Relaxed structures: Zr5AlC2

In Zr5AlC2, every Zr atom was replaced by Nb or Hf. Each began in the structure of Zr5AlC2, and the atoms and the lattice relaxed within its symmetry.

Zr5AlC2 (P-6m2), relaxed in PBEsol (GPAW):
{"group": "P-6m2", "cell": {"a": 3.263, "c": 15.189}, "sites": [["Al", "1e", "2/3", "1/3", 0], ["C", "2g", 0, 0, 0.2392], ["Zr", "1d", "1/3", "2/3", 0.5], ["Zr", "2h", "1/3", "2/3", 0.1571], ["Zr", "2i", "2/3", "1/3", 0.3254]]}

Zr5AlC2 (P-6m2), relaxed in vdW-DF2 (VASP):
{"group": "P-6m2", "cell": {"a": 3.364, "c": 15.473}, "sites": [["Al", "1e", "2/3", "1/3", 0], ["C", "2g", 0, 0, 0.2369], ["Zr", "1d", "1/3", "2/3", 0.5], ["Zr", "2h", "1/3", "2/3", 0.1553], ["Zr", "2i", "2/3", "1/3", 0.3252]]}

Nb5AlC2 (P-6m2), unstable to distortion according to a learned potential, relaxed in PBEsol (GPAW):
{"group": "P-6m2", "cell": {"a": 3.06, "c": 14.415}, "sites": [["Al", "1e", "2/3", "1/3", 0], ["C", "2g", 0, 0, 0.2425], ["Nb", "1d", "1/3", "2/3", 0.5], ["Nb", "2h", "1/3", "2/3", 0.1554], ["Nb", "2i", "2/3", "1/3", 0.3285]]}

Nb5AlC2 (P-6m2), unstable to distortion according to a learned potential, relaxed in vdW-DF2 (VASP):
{"group": "P-6m2", "cell": {"a": 3.147, "c": 14.722}, "sites": [["Al", "1e", "2/3", "1/3", 0], ["C", "2g", 0, 0, 0.2413], ["Nb", "1d", "1/3", "2/3", 0.5], ["Nb", "2h", "1/3", "2/3", 0.153], ["Nb", "2i", "2/3", "1/3", 0.3278]]}

Hf5AlC2 (P-6m2), relaxed in PBEsol (GPAW):
{"group": "P-6m2", "cell": {"a": 3.231, "c": 14.955}, "sites": [["Al", "1e", "2/3", "1/3", 0], ["C", "2g", 0, 0, 0.2394], ["Hf", "1d", "1/3", "2/3", 0.5], ["Hf", "2h", "1/3", "2/3", 0.1575], ["Hf", "2i", "2/3", "1/3", 0.3278]]}

Hf5AlC2 (P-6m2), relaxed in vdW-DF2 (VASP):
{"group": "P-6m2", "cell": {"a": 3.314, "c": 15.205}, "sites": [["Al", "1e", "2/3", "1/3", 0], ["C", "2g", 0, 0, 0.2371], ["Hf", "1d", "1/3", "2/3", 0.5], ["Hf", "2h", "1/3", "2/3", 0.1562], ["Hf", "2i", "2/3", "1/3", 0.3279]]}

Nb5AlC2 (P-6m2), held on the lattice of Zr5AlC2, relaxed in r2SCAN (VASP):
{"group": "P-6m2", "cell": {"a": 3.304, "c": 15.318}, "sites": [["Al", "1e", "2/3", "1/3", 0], ["C", "2g", 0, 0, 0.2417], ["Nb", "1d", "1/3", "2/3", 0.5], ["Nb", "2h", "1/3", "2/3", 0.1606], ["Nb", "2i", "2/3", "1/3", 0.3199]]}

Nb5AlC2 (P-6m2), held on the lattice of Zr5AlC2, relaxed in PBEsol (GPAW):
{"group": "P-6m2", "cell": {"a": 3.263, "c": 15.189}, "sites": [["Al", "1e", "2/3", "1/3", 0], ["C", "2g", 0, 0, 0.2422], ["Nb", "1d", "1/3", "2/3", 0.5], ["Nb", "2h", "1/3", "2/3", 0.1617], ["Nb", "2i", "2/3", "1/3", 0.3207]]}

Nb5AlC2 (P-6m2), held on the lattice of Zr5AlC2, relaxed in vdW-DF2 (VASP):
{"group": "P-6m2", "cell": {"a": 3.364, "c": 15.473}, "sites": [["Al", "1e", "2/3", "1/3", 0], ["C", "2g", 0, 0, 0.241], ["Nb", "1d", "1/3", "2/3", 0.5], ["Nb", "2h", "1/3", "2/3", 0.1591], ["Nb", "2i", "2/3", "1/3", 0.3199]]}
